Relaxed structures: RhCu4Al5

Biaxial strain was applied to RhCu4Al5 in the (010) plane. Positive strain is tensile. Indices refer to the conventional cell of the ordered crystal (C2/m). The atoms and the rest of the lattice relaxed, so that the only stress is the imposed one.

RhCu4Al5 (C2/m), relaxed in r2SCAN+rVV10:
{"group": "C2/m", "cell": {"a": 12.05, "b": 4.023, "c": 6.772, "beta": 122.75}, "sites": [["Al", "2d", 0, 0.5, 0.5], ["Al", "4i", 0.1247, 0.5, 0.231], ["Al", "4i", 0.1499, 0, 0.8517], ["Cu", "4i", 0.1154, 0, 0.4558], ["Cu", "4i", 0.2362, 0.5, 0.7184], ["Rh", "2a", 0, 0, 0]]}

RhCu4Al5 (C2/m), +1.5% biaxial strain in the (010) plane, relaxed in r2SCAN:
{"group": "C2/m", "cell": {"a": 12.264, "b": 3.994, "c": 6.895, "beta": 122.78}, "sites": [["Al", "2d", 0, 0.5, 0.5], ["Al", "4i", 0.1246, 0.5, 0.2318], ["Al", "4i", 0.1483, 0, 0.8513], ["Cu", "4i", 0.1164, 0, 0.4558], ["Cu", "4i", 0.236, 0.5, 0.7213], ["Rh", "2a", 0, 0, 0]]}

RhCu4Al5 (C2/m), +1.5% biaxial strain in the (010) plane, relaxed in PBEsol:
{"group": "C2/m", "cell": {"a": 12.25, "b": 3.987, "c": 6.873, "beta": 122.78}, "sites": [["Al", "2d", 0, 0.5, 0.5], ["Al", "4i", 0.125, 0.5, 0.2307], ["Al", "4i", 0.1481, 0, 0.8518], ["Cu", "4i", 0.1169, 0, 0.4559], ["Cu", "4i", 0.2358, 0.5, 0.7202], ["Rh", "2a", 0, 0, 0]]}

RhCu4Al5 (C2/m), +1.5% biaxial strain in the (010) plane, relaxed in r2SCAN+rVV10:
{"group": "C2/m", "cell": {"a": 12.232, "b": 3.986, "c": 6.874, "beta": 122.75}, "sites": [["Al", "2d", 0, 0.5, 0.5], ["Al", "4i", 0.1248, 0.5, 0.2319], ["Al", "4i", 0.1486, 0, 0.8515], ["Cu", "4i", 0.1165, 0, 0.4558], ["Cu", "4i", 0.236, 0.5, 0.7207], ["Rh", "2a", 0, 0, 0]]}

RhCu4Al5 (C2/m), +1.5% biaxial strain in the (010) plane, relaxed in HISS:
{"group": "C2/m", "cell": {"a": 12.289, "b": 4.004, "c": 6.877, "beta": 122.34}, "sites": [["Al", "2d", 0, 0.5, 0.5], ["Al", "4i", 0.1227, 0.5, 0.222], ["Al", "4i", 0.1469, 0, 0.8524], ["Cu", "4i", 0.1165, 0, 0.4559], ["Cu", "4i", 0.2359, 0.5, 0.72], ["Rh", "2a", 0, 0, 0]]}

RhCu4Al5 (C2/m), +1.5% biaxial strain in the (010) plane, relaxed in HSE06:
{"group": "C2/m", "cell": {"a": 12.329, "b": 4.014, "c": 6.906, "beta": 122.46}, "sites": [["Al", "2d", 0, 0.5, 0.5], ["Al", "4i", 0.1226, 0.5, 0.2229], ["Al", "4i", 0.1468, 0, 0.8521], ["Cu", "4i", 0.1168, 0, 0.4558], ["Cu", "4i", 0.2359, 0.5, 0.7209], ["Rh", "2a", 0, 0, 0]]}

RhCu4Al5 (C2/m), +3% biaxial strain in the (010) plane, relaxed in r2SCAN:
{"group": "C2/m", "cell": {"a": 12.445, "b": 3.955, "c": 6.997, "beta": 122.78}, "sites": [["Al", "2d", 0, 0.5, 0.5], ["Al", "4i", 0.1246, 0.5, 0.2325], ["Al", "4i", 0.1468, 0, 0.8512], ["Cu", "4i", 0.1172, 0, 0.456], ["Cu", "4i", 0.2357, 0.5, 0.7237], ["Rh", "2a", 0, 0, 0]]}

RhCu4Al5 (C2/m), +3% biaxial strain in the (010) plane, relaxed in PBEsol:
{"group": "C2/m", "cell": {"a": 12.431, "b": 3.945, "c": 6.975, "beta": 122.78}, "sites": [["Al", "2d", 0, 0.5, 0.5], ["Al", "4i", 0.1251, 0.5, 0.2316], ["Al", "4i", 0.1467, 0, 0.852], ["Cu", "4i", 0.1177, 0, 0.456], ["Cu", "4i", 0.2355, 0.5, 0.7223], ["Rh", "2a", 0, 0, 0]]}

RhCu4Al5 (C2/m), +3% biaxial strain in the (010) plane, relaxed in r2SCAN+rVV10:
{"group": "C2/m", "cell": {"a": 12.412, "b": 3.946, "c": 6.975, "beta": 122.75}, "sites": [["Al", "2d", 0, 0.5, 0.5], ["Al", "4i", 0.1249, 0.5, 0.2327], ["Al", "4i", 0.1471, 0, 0.8515], ["Cu", "4i", 0.1173, 0, 0.4559], ["Cu", "4i", 0.2357, 0.5, 0.723], ["Rh", "2a", 0, 0, 0]]}

RhCu4Al5 (C2/m), +3% biaxial strain in the (010) plane, relaxed in HISS:
{"group": "C2/m", "cell": {"a": 12.47, "b": 3.963, "c": 6.978, "beta": 122.34}, "sites": [["Al", "2d", 0, 0.5, 0.5], ["Al", "4i", 0.1224, 0.5, 0.222], ["Al", "4i", 0.1454, 0, 0.8525], ["Cu", "4i", 0.1174, 0, 0.4556], ["Cu", "4i", 0.2358, 0.5, 0.7226], ["Rh", "2a", 0, 0, 0]]}

RhCu4Al5 (C2/m), +3% biaxial strain in the (010) plane, relaxed in HSE06:
{"group": "C2/m", "cell": {"a": 12.511, "b": 3.972, "c": 7.008, "beta": 122.46}, "sites": [["Al", "2d", 0, 0.5, 0.5], ["Al", "4i", 0.1224, 0.5, 0.223], ["Al", "4i", 0.1453, 0, 0.8523], ["Cu", "4i", 0.1176, 0, 0.4555], ["Cu", "4i", 0.2357, 0.5, 0.7235], ["Rh", "2a", 0, 0, 0]]}

RhCu4Al5 (C2/m), +4.5% biaxial strain in the (010) plane, relaxed in r2SCAN:
{"group": "C2/m", "cell": {"a": 12.626, "b": 3.907, "c": 7.099, "beta": 122.78}, "sites": [["Al", "2d", 0, 0.5, 0.5], ["Al", "4i", 0.1246, 0.5, 0.2332], ["Al", "4i", 0.145, 0, 0.8514], ["Cu", "4i", 0.118, 0, 0.4562], ["Cu", "4i", 0.2353, 0.5, 0.726], ["Rh", "2a", 0, 0, 0]]}

RhCu4Al5 (C2/m), +4.5% biaxial strain in the (010) plane, relaxed in PBEsol:
{"group": "C2/m", "cell": {"a": 12.612, "b": 3.896, "c": 7.076, "beta": 122.78}, "sites": [["Al", "2d", 0, 0.5, 0.5], ["Al", "4i", 0.1254, 0.5, 0.2324], ["Al", "4i", 0.145, 0, 0.8524], ["Cu", "4i", 0.1184, 0, 0.456], ["Cu", "4i", 0.2349, 0.5, 0.7244], ["Rh", "2a", 0, 0, 0]]}

RhCu4Al5 (C2/m), +4.5% biaxial strain in the (010) plane, relaxed in r2SCAN+rVV10:
{"group": "C2/m", "cell": {"a": 12.593, "b": 3.899, "c": 7.077, "beta": 122.75}, "sites": [["Al", "2d", 0, 0.5, 0.5], ["Al", "4i", 0.1248, 0.5, 0.2334], ["Al", "4i", 0.1454, 0, 0.8517], ["Cu", "4i", 0.1181, 0, 0.4562], ["Cu", "4i", 0.2353, 0.5, 0.7253], ["Rh", "2a", 0, 0, 0]]}

RhCu4Al5 (C2/m), +4.5% biaxial strain in the (010) plane, relaxed in HISS:
{"group": "C2/m", "cell": {"a": 12.652, "b": 3.918, "c": 7.08, "beta": 122.34}, "sites": [["Al", "2d", 0, 0.5, 0.5], ["Al", "4i", 0.1221, 0.5, 0.2228], ["Al", "4i", 0.1436, 0, 0.8524], ["Cu", "4i", 0.118, 0, 0.4553], ["Cu", "4i", 0.2356, 0.5, 0.7251], ["Rh", "2a", 0, 0, 0]]}

RhCu4Al5 (C2/m), +4.5% biaxial strain in the (010) plane, relaxed in HSE06:
{"group": "C2/m", "cell": {"a": 12.693, "b": 3.925, "c": 7.11, "beta": 122.46}, "sites": [["Al", "2d", 0, 0.5, 0.5], ["Al", "4i", 0.1222, 0.5, 0.2238], ["Al", "4i", 0.1434, 0, 0.8523], ["Cu", "4i", 0.1182, 0, 0.4554], ["Cu", "4i", 0.2354, 0.5, 0.7259], ["Rh", "2a", 0, 0, 0]]}

RhCu4Al5 (C2/m), +4.5% biaxial strain in the (010) plane, other dimensions held, relaxed in r2SCAN:
{"group": "C2/m", "cell": {"a": 12.626, "b": 4.031, "c": 7.099, "beta": 122.78}, "sites": [["Al", "2d", 0, 0.5, 0.5], ["Al", "4i", 0.1233, 0.5, 0.2304], ["Al", "4i", 0.1456, 0, 0.8503], ["Cu", "4i", 0.1178, 0, 0.4559], ["Cu", "4i", 0.236, 0.5, 0.7244], ["Rh", "2a", 0, 0, 0]]}

RhCu4Al5 (C2/m), +4.5% biaxial strain in the (010) plane, other dimensions held, relaxed in PBEsol:
{"group": "C2/m", "cell": {"a": 12.612, "b": 4.024, "c": 7.076, "beta": 122.78}, "sites": [["Al", "2d", 0, 0.5, 0.5], ["Al", "4i", 0.124, 0.5, 0.2293], ["Al", "4i", 0.1456, 0, 0.8511], ["Cu", "4i", 0.1185, 0, 0.456], ["Cu", "4i", 0.2357, 0.5, 0.7227], ["Rh", "2a", 0, 0, 0]]}

RhCu4Al5 (C2/m), +4.5% biaxial strain in the (010) plane, other dimensions held, relaxed in r2SCAN+rVV10:
{"group": "C2/m", "cell": {"a": 12.593, "b": 4.023, "c": 7.077, "beta": 122.75}, "sites": [["Al", "2d", 0, 0.5, 0.5], ["Al", "4i", 0.1236, 0.5, 0.2305], ["Al", "4i", 0.146, 0, 0.8506], ["Cu", "4i", 0.118, 0, 0.4559], ["Cu", "4i", 0.236, 0.5, 0.7236], ["Rh", "2a", 0, 0, 0]]}

RhCu4Al5 (C2/m), +4.5% biaxial strain in the (010) plane, other dimensions held, relaxed in HISS:
{"group": "C2/m", "cell": {"a": 12.652, "b": 4.04, "c": 7.08, "beta": 122.34}, "sites": [["Al", "2d", 0, 0.5, 0.5], ["Al", "4i", 0.1207, 0.5, 0.2184], ["Al", "4i", 0.1438, 0, 0.8515], ["Cu", "4i", 0.1177, 0, 0.4552], ["Cu", "4i", 0.2362, 0.5, 0.7235], ["Rh", "2a", 0, 0, 0]]}

RhCu4Al5 (C2/m), +4.5% biaxial strain in the (010) plane, other dimensions held, relaxed in HSE06:
{"group": "C2/m", "cell": {"a": 12.693, "b": 4.05, "c": 7.11, "beta": 122.46}, "sites": [["Al", "2d", 0, 0.5, 0.5], ["Al", "4i", 0.1206, 0.5, 0.2195], ["Al", "4i", 0.1437, 0, 0.8513], ["Cu", "4i", 0.118, 0, 0.4553], ["Cu", "4i", 0.2361, 0.5, 0.7244], ["Rh", "2a", 0, 0, 0]]}
